Relaxed structures: Co4NiSi10

The amount of Pt in Co4NiSi10 was varied, by putting it in place of one Co atom (site 2 of 2) in cells of 30 and 15 atoms. In each cell the atoms and the lattice relaxed.

Co4NiSi10 (C2/m), relaxed in r2SCAN+rVV10 (VASP):
{"group": "C2/m", "cell": {"a": 12.456, "b": 3.759, "c": 9.211, "beta": 119.59}, "sites": [["Co", "4i", 0.0995, 0, 0.3982], ["Co", "4i", 0.2005, 0.5, 0.8006], ["Ni", "2b", 0, 0.5, 0], ["Si", "4i", 0.0006, 0.5, 0.7469], ["Si", "4i", 0.1003, 0, 0.6485], ["Si", "4i", 0.1017, 0, 0.1526], ["Si", "4i", 0.1994, 0.5, 0.5493], ["Si", "4i", 0.2023, 0.5, 0.0508]]}

Pt substituting for Co (site 2 of 2) in Co4NiSi10 (C2/m), 12.5% Pt, relaxed in PBE (our DFT code):
30
Lattice="1.9093 -6.337 0.0057 7.644 0.002 -0.0025 -1.9141 -1.742 8.179" pbc="T T T"
Ni 1.928 -0.008 0.006
Ni 5.714 -0.014 0.008
Si 5.726 -2.316 0.428
Si 1.914 -2.276 0.55
Si -0.004 -0.587 1.25
Si 3.826 -0.6 1.259
Co 3.833 -2.883 1.661
Co 7.631 -2.868 1.653
Si 3.82 -5.167 2.072
Si 7.639 -5.154 2.071
Si 1.908 -3.452 2.876
Si 5.735 -3.451 2.875
Co 1.914 -5.764 3.236
Co 5.724 -5.766 3.238
Si 0 -1.732 3.683
Si 3.818 -1.73 3.684
Si 7.64 -6.4 4.369
Si 3.822 -6.344 4.48
Co 1.921 -2.289 4.908
Co 5.721 -2.314 4.908
Si 2.007 -4.59 5.227
Si 5.627 -4.601 5.226
Si 3.811 -2.901 6.11
Si 0.01 -2.79 6.07
Co 3.816 -5.193 6.55
Pt -0.001 -5.208 6.56
Si 3.824 -7.489 6.919
Si 7.63 -7.629 6.965
Si 2.017 -5.78 7.856
Si 5.621 -5.779 7.851

Pt substituting for Co (site 2 of 2) in Co4NiSi10 (C2/m), 25% Pt, relaxed in PBE (our DFT code):
15
Lattice="-3.828 0 0 1.914 -6.3719 0.0551 1.914 -1.814 8.3571" pbc="T T T"
Ni -1.914 -0.043 0.017
Si -1.914 -2.309 0.597
Si 0 -0.621 1.287
Co 0 -2.909 1.752
Si 0 -5.211 2.154
Si -1.914 -3.486 2.961
Co 1.914 -5.815 3.315
Si 0 -1.754 3.768
Si 0 -6.449 4.494
Co -1.914 -2.327 5.01
Si 1.914 -4.621 5.275
Si 0 -2.843 6.195
Pt 0 -5.278 6.731
Si 0 -7.723 7.169
Si 1.914 -5.913 8.159

Pt substituting for Co (site 2 of 2) in Co4NiSi10 (C2/m), 25% Pt, relaxed in r2SCAN+rVV10 (VASP):
15
Lattice="-3.7828 0 0 1.8914 -6.2988 0.0644 1.8914 -1.8061 8.2718" pbc="T T T"
Ni -1.891 -0.043 0.016
Si -1.891 -2.282 0.596
Si 0 -0.617 1.272
Co 0 -2.878 1.737
Si 0 -5.155 2.14
Si -1.891 -3.45 2.934
Co 1.891 -5.753 3.288
Si 0 -1.738 3.733
Si 0 -6.381 4.454
Co -1.891 -2.307 4.963
Si 1.891 -4.572 5.224
Si 0 -2.819 6.134
Pt 0 -5.228 6.669
Si 0 -7.647 7.109
Si 1.891 -5.863 8.085
